Relaxed structures from a DFT study of Ge on W's site in WO3 (P21/c)

They can include metastable forms and reference structures, such as a clean host or a free molecule. Learned potentials proposed many of the starting structures, and made any amorphous part.

A periodic cell (GeO120W39), relaxed in r2SCAN:
160
Lattice="5.0934 -10.3897 7.7434 -10.3788 -5.1948 -7.7494 5.4774 -10.3897 -7.7316" pbc="T T T"
Ge -3.81 -14.487 -13.426
O -3.649 -14.684 -11.623
O -1.011 -16.542 -11.538
O -6.35 -11.318 -11.543
O -5.255 -13.181 -9.956
O 0.017 -18.377 -9.903
O -2.566 -17.985 -9.918
W -3.747 -14.171 -9.896
W 1.554 -14.172 -9.942
O 0.016 -13.184 -9.909
O -2.588 -12.792 -9.931
O -2.217 -10.184 -9.484
W -1.037 -21.982 -9.354
O -2.202 -20.599 -9.401
W -1.048 -16.769 -9.39
O -4.819 -15.774 -9.406
O 0.477 -15.774 -9.415
O -2.215 -15.381 -9.399
W -6.357 -11.558 -9.412
W -1.05 -11.579 -9.423
O -4.82 -10.575 -9.436
O -7.507 -10.167 -9.401
O 1.488 -19.133 -7.775
O -3.79 -13.912 -7.84
O 1.515 -13.923 -7.796
O -3.762 -8.739 -7.802
O -1.102 -17.185 -7.682
O -6.385 -11.996 -7.71
O -1.145 -11.95 -7.713
O 4.147 -12.035 -7.708
O -6.444 -6.782 -7.692
O -1.076 -22.389 -7.643
O 5.129 -10.182 -6.173
O 2.644 -20.914 -6.065
W 1.456 -19.559 -6.069
O -2.677 -15.733 -6.1
W -3.838 -14.357 -6.13
W 1.462 -14.289 -6.076
O 2.584 -10.564 -6.051
W 1.448 -9.171 -6.082
W -3.84 -9.015 -6.068
O -5.362 -4.972 -6.055
O -0.043 -20.608 -6.024
O 2.619 -15.706 -6.034
O 5.22 -15.354 -6.034
O -0.062 -15.348 -6.042
O -2.691 -10.516 -6.011
O -5.355 -10.152 -6.047
O -0.097 -10.141 -6.03
O -8.046 -5.465 -5.933
O 3.013 -23.509 -5.748
O -2.321 -18.31 -5.554
O -2.354 -13.145 -5.587
O 2.952 -13.111 -5.56
O -4.921 -12.765 -5.575
O 0.315 -12.743 -5.599
O -2.305 -7.928 -5.561
O 2.93 -7.943 -5.561
O -4.938 -7.563 -5.62
O 0.366 -7.552 -5.559
W -1.124 -22.195 -5.492
O 2.945 -18.325 -5.548
O 0.353 -17.963 -5.534
W -1.126 -16.919 -5.529
W 4.117 -16.934 -5.521
O 5.666 -12.775 -5.533
W -6.366 -11.666 -5.534
W -1.227 -11.71 -5.542
W 4.178 -11.719 -5.536
O -7.566 -8.035 -5.522
W -6.594 -6.488 -5.529
W -1.119 -6.517 -5.527
O 0.308 -23.266 -5.351
O -3.895 -14.63 -3.985
O 4.051 -21.812 -3.85
O 1.398 -19.773 -3.917
O 1.398 -14.569 -3.908
O 6.706 -14.614 -3.885
O -3.887 -9.369 -3.913
O 1.415 -9.377 -3.922
O -3.885 -4.202 -3.917
O -1.227 -16.506 -3.818
O 4.077 -16.536 -3.807
O -6.45 -11.367 -3.808
O -1.248 -11.371 -3.813
O 4.115 -11.324 -3.822
O -1.196 -6.139 -3.812
W -3.904 -14.243 -2.295
W 1.361 -19.37 -2.207
W 6.647 -19.358 -2.194
O -0.179 -18.361 -2.165
O 5.122 -18.366 -2.179
O -2.775 -17.968 -2.187
O 2.513 -17.974 -2.186
W 1.354 -14.172 -2.202
W 6.652 -14.178 -2.184
O -0.175 -13.18 -2.172
O 5.127 -13.178 -2.173
O 2.518 -12.779 -2.187
W -3.934 -8.976 -2.204
W 1.36 -8.977 -2.215
O -0.164 -7.977 -2.171
O -2.767 -7.584 -2.175
O 2.521 -7.581 -2.18
W 1.35 -3.782 -2.199
O -0.165 -2.772 -2.186
O -2.765 -2.384 -2.212
O 7.834 -17.985 -2.147
O -5.398 -13.213 -2.069
O -2.778 -12.828 -2.136
O 5.562 -20.973 -1.723
O 8.158 -20.579 -1.67
W -1.252 -16.788 -1.653
W 4.037 -16.767 -1.655
O 0.25 -15.765 -1.673
O 5.56 -15.773 -1.662
O -2.451 -15.372 -1.655
O 2.863 -15.383 -1.687
W -1.245 -11.575 -1.682
W 4.032 -11.585 -1.659
O -4.997 -10.587 -1.677
O 0.276 -10.576 -1.73
O -2.417 -10.193 -1.694
O 2.875 -10.186 -1.697
W -1.251 -6.381 -1.658
O 0.275 -5.376 -1.678
O -2.408 -4.981 -1.693
O -4.997 -15.738 -1.613
O 6.583 -19.153 -0.053
O 1.321 -13.946 -0.041
O 6.623 -13.94 -0.04
O 3.964 -11.996 0.047
O -1.237 -11.931 0.041
O 1.344 -8.737 -0.049
O -1.319 -6.783 0.049
O 1.329 -3.554 -0.03
O 3.974 -17.178 0.052
O -3.259 -13.488 0.819
O 2.43 -15.741 1.698
O 7.724 -15.735 1.703
O 5.036 -15.333 1.706
W 1.246 -14.367 1.667
W 6.594 -14.344 1.674
O 2.416 -10.551 1.686
O 5.015 -10.15 1.65
O -0.249 -10.105 1.725
W 1.382 -9.067 1.674
O 2.415 -5.401 1.7
W 1.276 -3.975 1.677
W -1.219 -11.626 2.144
O 2.791 -13.155 2.212
O 0.224 -12.741 2.178
O 5.469 -12.741 2.183
W 3.942 -11.77 2.217
O 2.802 -7.946 2.164
O 0.162 -7.552 2.168
O 6.513 -14.583 3.839
O 1.25 -9.361 3.825
O 3.917 -11.318 3.925
W 3.842 -11.576 6.082

A periodic cell (GeO120W39, charge +2), relaxed in r2SCAN:
160
Lattice="5.0934 -10.3897 7.7434 -10.3788 -5.1948 -7.7494 5.4774 -10.3897 -7.7316" pbc="T T T"
O -4.748 -15.44 -14.023
Ge -3.575 -14.163 -13.153
O -1.052 -16.509 -11.553
O -3.699 -14.793 -11.514
O -6.262 -11.369 -11.543
O 0.033 -18.394 -9.923
O -2.567 -18.011 -9.906
W 1.542 -14.218 -9.921
O -5.244 -13.202 -9.889
O 0.025 -13.195 -9.889
O -2.574 -12.825 -9.94
W -3.735 -14.183 -9.777
W -1.054 -22.004 -9.36
O -2.227 -20.626 -9.424
W -1.06 -16.816 -9.364
O 0.456 -15.797 -9.39
W -6.368 -11.59 -9.378
W -1.034 -11.597 -9.367
O -4.842 -10.594 -9.378
O 0.463 -10.585 -9.354
O -7.527 -10.212 -9.423
O -2.241 -10.235 -9.401
O -4.842 -15.792 -9.312
O -2.223 -15.42 -9.336
O 1.515 -19.155 -7.756
O -3.752 -13.9 -7.79
O -1.108 -17.261 -7.667
O 1.527 -13.958 -7.747
O -6.433 -12.02 -7.677
O -1.131 -12.047 -7.672
O 4.167 -12.014 -7.651
O -3.774 -8.754 -7.747
O -6.427 -6.809 -7.661
O -1.161 -22.4 -7.65
O -9.132 -5.759 -6.941
O -8.014 -5.179 -6.223
W 1.454 -19.568 -6.052
O -2.672 -15.762 -6.079
O -0.082 -15.41 -6.083
W -3.851 -14.391 -6.081
W 1.419 -14.415 -6.054
O -2.619 -10.566 -6.057
O 0.026 -10.263 -6.055
W -3.803 -9.209 -6.051
W 1.458 -9.156 -6.057
O -5.403 -4.964 -6.051
O 2.624 -20.96 -6.009
O -0.054 -20.595 -6.04
O 2.63 -15.759 -6.016
O 5.238 -15.413 -6.037
O 2.796 -10.456 -6.045
O -5.323 -10.207 -6.035
O 0.352 -23.222 -5.567
O -4.923 -12.802 -5.579
O -7.671 -7.864 -5.569
W -1.178 -22.146 -5.511
O -2.345 -18.361 -5.513
O 2.955 -18.364 -5.511
O 0.349 -17.991 -5.51
W -1.172 -16.994 -5.502
W 4.13 -16.98 -5.493
O -2.332 -13.182 -5.53
O 0.357 -12.826 -5.511
O 5.591 -12.835 -5.514
W -6.437 -11.774 -5.506
W -1.154 -11.816 -5.501
W 4.079 -11.814 -5.501
O -2.347 -7.965 -5.503
O 2.925 -7.924 -5.478
O -4.939 -7.6 -5.489
O 0.337 -7.622 -5.548
W -6.4 -6.581 -5.515
W -1.174 -6.58 -5.509
O 2.991 -23.552 -5.443
O 2.922 -13.149 -5.444
O -3.907 -14.658 -3.991
O 1.385 -19.817 -3.879
O 1.367 -14.662 -3.9
O 6.699 -14.61 -3.89
O -3.869 -9.453 -3.902
O 1.406 -9.447 -3.901
O -3.901 -4.229 -3.897
O 4.119 -21.721 -3.785
O 4.08 -16.56 -3.789
O -1.243 -16.533 -3.806
O -6.436 -11.415 -3.789
O -1.23 -11.39 -3.8
O 4.129 -11.302 -3.818
O -1.197 -6.165 -3.807
W -3.925 -14.284 -2.296
W 1.354 -19.406 -2.175
W 6.644 -19.386 -2.187
O -2.786 -18.006 -2.171
O 2.521 -18.023 -2.164
O 7.834 -18.025 -2.183
W 1.354 -14.205 -2.203
W 6.642 -14.202 -2.184
O -0.17 -13.201 -2.159
O 5.126 -13.186 -2.166
O 2.524 -12.828 -2.225
W -3.927 -9.02 -2.198
W 1.359 -9.015 -2.199
O -0.157 -8.003 -2.165
O -2.755 -7.639 -2.178
O 2.531 -7.63 -2.189
W 1.329 -3.811 -2.19
O -0.188 -2.809 -2.156
O -2.767 -2.426 -2.169
O -0.179 -18.379 -2.138
O 5.127 -18.382 -2.149
O -2.789 -12.887 -2.108
O -5.402 -13.252 -2.03
O -5.03 -15.791 -1.675
O 2.836 -15.426 -1.664
O 0.244 -10.6 -1.651
O -2.442 -10.252 -1.667
O 2.846 -10.237 -1.67
O 0.261 -5.408 -1.653
O -2.426 -5.033 -1.676
O 8.14 -20.614 -1.647
W -1.261 -16.819 -1.632
W 4.027 -16.798 -1.628
O 0.22 -15.78 -1.647
O 5.535 -15.78 -1.644
O -2.486 -15.417 -1.623
W -1.253 -11.621 -1.624
W 4.031 -11.613 -1.631
O -5.021 -10.605 -1.639
W -1.253 -6.422 -1.633
O 6.624 -19.13 -0.014
O 1.324 -13.96 -0.024
O 6.615 -13.975 -0.018
O 1.329 -8.761 -0.026
O 1.311 -3.585 -0.026
O 3.952 -17.217 0.077
O 3.917 -12.06 0.063
O -1.315 -12.027 0.087
O -1.322 -6.835 0.072
O 5.025 -10.201 1.636
O 2.4 -15.768 1.723
O 5.019 -15.396 1.693
W 1.244 -14.367 1.679
W 6.521 -14.37 1.689
O 2.427 -10.567 1.71
O -0.26 -10.179 1.701
W 1.274 -9.16 1.679
W 1.247 -3.979 1.683
O 7.724 -15.748 1.756
O 2.471 -5.333 1.751
O 2.759 -13.18 2.233
O 0.182 -12.77 2.202
O 5.445 -12.786 2.184
W 3.912 -11.788 2.226
W -1.315 -11.729 2.239
O 2.764 -7.965 2.222
O 0.172 -7.6 2.212
O 6.468 -14.61 3.846
O 1.204 -9.436 3.846
O 3.895 -11.354 3.927
W 3.814 -11.616 6.108

A periodic cell (GeO120W39, charge -1, atomic moments summing to 0.8 μB), relaxed in r2SCAN:
160
Lattice="5.0934 -10.3897 7.7434 -10.3788 -5.1948 -7.7494 5.4774 -10.3897 -7.7316" pbc="T T T"
Ge -3.64 -14.366 -13.595
O -3.703 -14.62 -11.675
O -1.043 -16.558 -11.559
O -6.241 -11.417 -11.574
O 0 -18.397 -9.892
O -2.599 -17.993 -9.936
W -3.745 -14.202 -9.947
W 1.538 -14.195 -9.942
O -5.277 -13.221 -9.908
O 0.003 -13.201 -9.916
O -2.604 -12.801 -9.938
O -7.509 -10.205 -9.466
W -1.07 -21.987 -9.397
O -2.229 -20.594 -9.45
W -1.066 -16.797 -9.402
O -4.823 -15.803 -9.429
O 0.452 -15.797 -9.427
O -2.233 -15.397 -9.448
W -6.354 -11.605 -9.417
W -1.068 -11.599 -9.41
O -4.83 -10.607 -9.418
O -2.233 -10.201 -9.448
O 1.512 -19.148 -7.777
O -3.767 -13.971 -7.806
O 1.509 -13.954 -7.797
O -3.798 -8.756 -7.801
O -1.181 -22.38 -7.685
O -1.136 -17.179 -7.689
O -6.439 -12.017 -7.712
O -1.166 -12 -7.704
O 4.159 -12.013 -7.694
O -6.442 -6.839 -7.704
O -0.062 -20.591 -6.062
W 1.442 -19.567 -6.07
O 5.218 -15.406 -6.067
W -3.844 -14.36 -6.088
W 1.502 -14.296 -6.069
O -5.38 -10.192 -6.069
O -0.088 -10.17 -6.07
W 1.434 -9.175 -6.081
W -3.912 -9.113 -6.079
O -5.331 -5.014 -6.073
O 2.611 -20.964 -6.044
O -2.66 -15.733 -6.029
O 2.626 -15.746 -6.035
O -0.038 -15.365 -6.018
O 2.604 -10.553 -6.043
O -2.69 -10.515 -6.016
O 5.221 -10.209 -6.009
O -7.964 -5.394 -6.041
O 0.372 -23.225 -5.645
O -2.318 -18.316 -5.554
O 0.361 -17.979 -5.555
O 2.933 -13.118 -5.587
O -4.936 -12.781 -5.598
O 0.306 -12.763 -5.582
O -4.967 -7.583 -5.6
O 0.354 -7.581 -5.556
O 2.941 -23.601 -5.517
W -1.128 -22.209 -5.549
O 2.95 -18.364 -5.531
W 4.106 -16.964 -5.521
W -1.132 -16.922 -5.521
O -2.365 -13.138 -5.543
O 5.627 -12.828 -5.537
W -6.467 -11.784 -5.533
W -1.211 -11.735 -5.528
W 4.202 -11.675 -5.538
O -7.619 -8.016 -5.529
O 2.947 -7.97 -5.539
O -2.345 -7.94 -5.538
W -1.167 -6.57 -5.523
W -6.573 -6.522 -5.55
O 1.387 -19.811 -3.909
O -3.91 -14.591 -3.899
O 1.41 -14.588 -3.901
O 6.663 -14.636 -3.894
O -3.919 -9.405 -3.908
O 1.382 -9.421 -3.913
O -3.889 -4.224 -3.919
O 4.055 -21.772 -3.822
O 4.077 -16.553 -3.81
O -1.203 -16.538 -3.802
O -6.471 -11.403 -3.812
O 4.08 -11.373 -3.806
O -1.223 -11.347 -3.811
O -1.206 -6.153 -3.812
W 1.348 -19.396 -2.2
W 6.636 -19.393 -2.198
O -0.193 -18.397 -2.18
O 5.106 -18.393 -2.171
O -2.796 -17.982 -2.191
O 2.498 -17.996 -2.19
O 7.798 -18 -2.191
W -3.918 -14.215 -2.183
W 1.347 -14.19 -2.195
W 6.627 -14.197 -2.192
O -0.189 -13.201 -2.173
O 5.093 -13.207 -2.163
O -2.779 -12.797 -2.195
O 2.497 -12.792 -2.172
W -3.939 -8.999 -2.203
W 1.341 -9.005 -2.206
O -0.187 -8.004 -2.179
O -2.786 -7.603 -2.2
O 2.499 -7.607 -2.2
W 1.345 -3.804 -2.203
O -0.193 -2.825 -2.175
O -2.788 -2.408 -2.205
O -5.447 -13.218 -2.061
O 5.545 -20.99 -1.672
O 8.146 -20.595 -1.681
W -1.251 -16.809 -1.66
W 4.027 -16.796 -1.651
O -5.018 -15.818 -1.7
O 0.258 -15.795 -1.658
O 5.546 -15.796 -1.651
O -2.423 -15.389 -1.655
O 2.858 -15.404 -1.682
W -1.267 -11.603 -1.663
W 4.026 -11.599 -1.662
O -5.026 -10.601 -1.667
O 0.26 -10.604 -1.676
O -2.429 -10.203 -1.686
O 2.865 -10.2 -1.693
W -1.258 -6.404 -1.662
O 0.267 -5.406 -1.665
O -2.425 -5.009 -1.692
O 6.6 -19.147 -0.047
O -3.877 -14.011 0.016
O 6.63 -13.968 -0.04
O 1.314 -13.95 -0.046
O -1.337 -12.02 0.046
O 3.962 -12.005 0.048
O 1.299 -8.772 -0.048
O -1.34 -6.829 0.041
O 1.329 -3.578 -0.04
O 3.954 -17.215 0.053
O 2.45 -15.738 1.688
O 7.738 -15.746 1.742
O 5.053 -15.379 1.689
W 1.244 -14.372 1.662
W 6.57 -14.366 1.676
O 2.422 -10.565 1.692
O -0.267 -10.212 1.686
O 5.024 -10.181 1.682
W 1.226 -9.193 1.661
O 2.412 -5.398 1.71
W 1.249 -3.989 1.669
O 2.765 -13.157 2.2
O 0.153 -12.795 2.175
O 5.454 -12.777 2.176
W -1.401 -11.825 2.203
W 3.93 -11.775 2.212
O 2.759 -7.984 2.199
O 0.15 -7.598 2.176
O 6.49 -14.597 3.833
O 1.199 -9.422 3.827
O 3.884 -11.357 3.92
W 3.835 -11.603 6.076

A periodic cell (GeO120W39, charge +1, atomic moments summing to 0.8 μB), relaxed in r2SCAN:
160
Lattice="5.0934 -10.3897 7.7434 -10.3788 -5.1948 -7.7494 5.4774 -10.3897 -7.7316" pbc="T T T"
Ge -3.4 -14.215 -13.243
O -3.81 -14.773 -11.594
O -6.252 -11.357 -11.56
O -0.964 -16.584 -11.537
O -2.585 -12.84 -10.007
O 0.025 -18.407 -9.879
O -2.577 -18.015 -9.949
W 1.541 -14.205 -9.935
O -5.26 -13.201 -9.884
O 0.013 -13.197 -9.908
W -3.749 -14.194 -9.846
O -2.227 -20.623 -9.452
O -7.527 -10.197 -9.463
O -2.244 -10.236 -9.474
W -1.049 -22 -9.401
W -1.055 -16.82 -9.389
O -4.86 -15.801 -9.361
O 0.45 -15.791 -9.375
O -2.236 -15.431 -9.431
W -6.37 -11.582 -9.411
W -1.04 -11.591 -9.406
O -4.843 -10.592 -9.395
O 0.463 -10.587 -9.355
O 1.549 -19.163 -7.782
O 1.522 -13.956 -7.77
O -3.731 -13.943 -7.825
O -3.742 -8.761 -7.806
O -1.091 -22.436 -7.695
O -1.174 -17.262 -7.691
O -6.476 -12.017 -7.711
O -1.183 -12.029 -7.712
O 4.158 -11.958 -7.665
O -6.502 -6.791 -7.697
O 0.704 -25.092 -7.089
O -0.148 -15.421 -6.162
O -0.023 -20.614 -6.081
W 1.48 -19.562 -6.076
O -2.697 -15.789 -6.076
W -3.853 -14.4 -6.101
W 1.337 -14.425 -6.082
O 2.858 -10.466 -6.052
O 0.086 -10.28 -6.105
O -5.337 -10.209 -6.119
W -3.884 -9.1 -6.089
W 1.462 -9.117 -6.076
O -5.319 -4.994 -6.069
O 2.649 -20.956 -6.021
O 2.557 -15.78 -6.021
O 5.178 -15.325 -6.045
O -2.609 -10.5 -6.016
O -7.921 -5.323 -5.923
O 5.65 -12.644 -5.661
O 0.349 -17.993 -5.579
O -2.355 -13.162 -5.559
O -4.952 -12.799 -5.617
O 0.321 -12.826 -5.579
W -6.439 -11.745 -5.551
O -4.945 -7.588 -5.649
O 0.366 -7.632 -5.599
W -1.069 -22.192 -5.515
O -2.342 -18.392 -5.498
O 2.966 -18.358 -5.536
W -1.187 -17.016 -5.534
W 4.124 -16.945 -5.528
W 3.979 -11.895 -5.52
W -1.215 -11.761 -5.544
O -7.63 -7.973 -5.525
O -2.33 -7.956 -5.52
O 2.998 -7.947 -5.523
W -1.191 -6.561 -5.538
W -6.55 -6.511 -5.529
O 3.081 -23.525 -5.439
O 0.44 -23.217 -5.446
O 2.931 -13.282 -5.411
O -3.905 -14.637 -4.019
O 1.364 -19.807 -3.919
O 1.29 -14.677 -3.922
O 6.631 -14.576 -3.918
O -3.924 -9.413 -3.933
O 1.412 -9.441 -3.932
O -3.901 -4.214 -3.91
O 4.181 -21.69 -3.811
O 4.087 -16.559 -3.815
O -1.199 -16.548 -3.842
O -1.202 -11.377 -3.83
O 4.096 -11.382 -3.834
O -6.452 -11.342 -3.847
O -1.162 -6.167 -3.831
W -3.949 -14.219 -2.311
O 2.502 -12.841 -2.254
W 1.34 -19.392 -2.21
W 6.642 -19.38 -2.211
O -0.19 -18.385 -2.158
O 5.106 -18.4 -2.153
O -2.799 -17.998 -2.225
O 2.511 -18.015 -2.211
O 7.8 -17.995 -2.217
W 1.331 -14.223 -2.223
W 6.636 -14.202 -2.2
O -5.473 -13.217 -2.232
O -0.189 -13.206 -2.162
O -2.802 -12.828 -2.192
W -3.922 -9.014 -2.225
W 1.365 -9.006 -2.229
O -0.163 -8.006 -2.178
O -2.76 -7.622 -2.22
O 2.523 -7.612 -2.237
W 1.326 -3.807 -2.217
O -0.204 -2.817 -2.154
O -2.778 -2.409 -2.179
O 5.109 -13.206 -2.135
O -5.026 -15.797 -1.751
O 8.15 -20.593 -1.701
W -1.284 -16.801 -1.66
W 4.026 -16.804 -1.66
O 5.542 -15.799 -1.664
O -2.457 -15.401 -1.744
O 2.84 -15.425 -1.713
W -1.246 -11.61 -1.662
W 4.013 -11.623 -1.662
O -5.012 -10.611 -1.68
O 0.251 -10.591 -1.678
O -2.432 -10.229 -1.717
O 2.844 -10.229 -1.716
W -1.254 -6.415 -1.663
O 0.264 -5.409 -1.668
O -2.422 -5.022 -1.717
O 0.23 -15.793 -1.64
O -3.95 -13.958 -0.11
O 1.352 -13.968 -0.052
O 1.367 -8.748 -0.06
O 1.33 -3.574 -0.054
O 6.662 -19.129 -0.04
O 3.938 -17.219 0.048
O 6.656 -13.992 -0.043
O -1.319 -12.005 0.049
O 3.89 -12.042 0.04
O -1.342 -6.807 0.045
O 5.051 -15.422 1.648
O 5.014 -10.194 1.605
W 1.309 -9.136 1.65
O 2.451 -15.755 1.725
O 7.759 -15.774 1.723
W 1.25 -14.354 1.655
W 6.568 -14.425 1.66
O 2.421 -10.557 1.7
O -0.255 -10.134 1.657
O 2.398 -5.35 1.713
W 1.243 -3.945 1.661
O 5.459 -12.795 2.137
O 0.238 -12.736 2.146
O 0.169 -7.551 2.146
O 2.785 -13.184 2.22
W 3.942 -11.806 2.201
W -1.263 -11.683 2.209
O 2.755 -7.951 2.219
O 6.445 -14.619 3.82
O 1.178 -9.417 3.82
O 3.908 -11.371 3.905
W 3.828 -11.599 6.077

A periodic cell (GeO120W39, charge +3, atomic moments summing to 0.9 μB), relaxed in r2SCAN:
160
Lattice="5.0934 -10.3897 7.7434 -10.3788 -5.1948 -7.7494 5.4774 -10.3897 -7.7316" pbc="T T T"
O -4.697 -15.303 -14.102
Ge -3.568 -13.955 -13.086
O -1.019 -16.521 -11.578
O -3.746 -14.779 -11.558
O -6.266 -11.368 -11.556
O -2.567 -12.84 -9.963
O 0.034 -18.404 -9.919
O -2.576 -18.012 -9.937
W 1.545 -14.218 -9.93
O -5.232 -13.198 -9.868
O 0.03 -13.192 -9.894
W -3.717 -14.198 -9.775
O -2.24 -20.616 -9.47
O -7.532 -10.222 -9.457
W -1.068 -21.99 -9.375
W -1.042 -16.844 -9.378
O 0.443 -15.792 -9.391
O -2.242 -15.443 -9.39
W -6.358 -11.596 -9.39
W -1.027 -11.596 -9.374
O -4.845 -10.59 -9.378
O 0.464 -10.583 -9.357
O -2.246 -10.248 -9.415
O -4.861 -15.792 -9.337
O 1.543 -19.17 -7.765
O -3.721 -13.929 -7.797
O -1.211 -22.37 -7.666
O -1.127 -17.261 -7.678
O 1.522 -13.974 -7.749
O -1.121 -12.054 -7.679
O -6.454 -12.006 -7.685
O -3.746 -8.762 -7.748
O -6.412 -6.816 -7.658
O 4.142 -12.002 -7.642
O -9.14 -5.726 -6.766
O -8.038 -5.152 -6.24
O -0.088 -20.55 -6.06
W 1.451 -19.588 -6.062
O -2.703 -15.798 -6.056
O -0.132 -15.407 -6.102
O 5.214 -15.385 -6.059
W -3.846 -14.411 -6.084
W 1.384 -14.449 -6.064
O -2.624 -10.611 -6.07
O 2.766 -10.506 -6.051
O 0.012 -10.25 -6.066
O -5.326 -10.19 -6.053
W -3.767 -9.231 -6.059
W 1.45 -9.157 -6.064
O -5.409 -4.967 -6.071
O 2.608 -20.985 -5.999
O 2.59 -15.8 -6.024
O 0.36 -23.103 -5.652
O -4.911 -12.785 -5.608
O 5.607 -12.766 -5.58
O -7.647 -7.856 -5.587
O 0.365 -7.598 -5.576
O 3.075 -23.568 -5.474
W -1.25 -22.097 -5.53
O -2.326 -18.396 -5.519
O 2.974 -18.384 -5.508
O 0.373 -17.971 -5.526
W -1.167 -17.02 -5.501
W 4.114 -16.985 -5.508
O -2.312 -13.213 -5.532
O 0.387 -12.824 -5.525
W 3.999 -11.869 -5.508
W -1.142 -11.839 -5.514
W -6.408 -11.75 -5.527
O -2.309 -7.997 -5.517
O 2.954 -7.959 -5.489
O -4.872 -7.618 -5.459
W -6.327 -6.625 -5.525
W -1.166 -6.583 -5.524
O 2.935 -13.251 -5.398
O -3.942 -14.648 -3.997
O 1.372 -19.82 -3.892
O 1.335 -14.681 -3.907
O 6.657 -14.579 -3.917
O -3.864 -9.475 -3.909
O 1.388 -9.444 -3.922
O -3.909 -4.225 -3.907
O 4.142 -21.712 -3.794
O -1.237 -16.558 -3.803
O 4.084 -16.561 -3.806
O -6.417 -11.413 -3.808
O -1.214 -11.407 -3.815
O 4.103 -11.328 -3.838
O -1.187 -6.176 -3.822
W -3.935 -14.274 -2.298
W 1.353 -19.405 -2.189
W 6.651 -19.386 -2.2
O -2.781 -18.01 -2.182
O 2.522 -18.029 -2.184
O 7.833 -18.021 -2.215
W 1.359 -14.219 -2.213
W 6.63 -14.191 -2.205
O -0.175 -13.208 -2.152
O 5.107 -13.188 -2.157
O 2.51 -12.83 -2.24
W -3.906 -9.037 -2.205
W 1.362 -9.011 -2.22
O -0.158 -8 -2.165
O -2.755 -7.646 -2.201
O 2.535 -7.634 -2.218
W 1.334 -3.811 -2.193
O -2.763 -2.425 -2.169
O -0.179 -18.385 -2.132
O 5.127 -18.383 -2.146
O -2.787 -12.896 -2.109
O -0.183 -2.791 -2.135
O -5.409 -13.248 -2.022
O 8.142 -20.61 -1.668
O 5.53 -15.778 -1.655
O 2.83 -15.431 -1.689
O 0.244 -10.592 -1.661
O -2.445 -10.268 -1.696
O 2.833 -10.236 -1.688
O 0.25 -5.399 -1.651
O -2.437 -5.042 -1.697
W -1.265 -16.818 -1.636
W 4.033 -16.805 -1.642
O -5.03 -15.776 -1.619
O 0.211 -15.781 -1.648
O -2.501 -15.427 -1.607
W -1.234 -11.632 -1.633
W 4.017 -11.614 -1.637
O -5.033 -10.604 -1.641
W -1.251 -6.424 -1.641
O 6.642 -19.138 -0.02
O 1.332 -13.966 -0.027
O 6.616 -13.973 -0.029
O 1.352 -8.748 -0.037
O 1.328 -3.582 -0.034
O 3.943 -17.213 0.065
O -1.302 -12.007 0.082
O 3.903 -12.045 0.06
O -1.335 -6.837 0.062
O 5.006 -10.181 1.629
O 2.393 -15.781 1.722
O 4.995 -15.374 1.674
W 1.248 -14.373 1.674
W 6.476 -14.326 1.68
O 2.41 -10.573 1.717
O -0.26 -10.141 1.694
W 1.306 -9.106 1.672
W 1.235 -3.978 1.675
O 7.671 -15.756 1.779
O 2.45 -5.33 1.759
O 2.78 -13.192 2.23
O 5.456 -12.751 2.156
O 0.218 -12.747 2.188
W 3.884 -11.766 2.221
W -1.253 -11.673 2.223
O 2.783 -7.969 2.21
O 0.186 -7.575 2.182
O 6.43 -14.589 3.839
O 1.193 -9.43 3.834
O 3.903 -11.352 3.928
W 3.817 -11.616 6.11
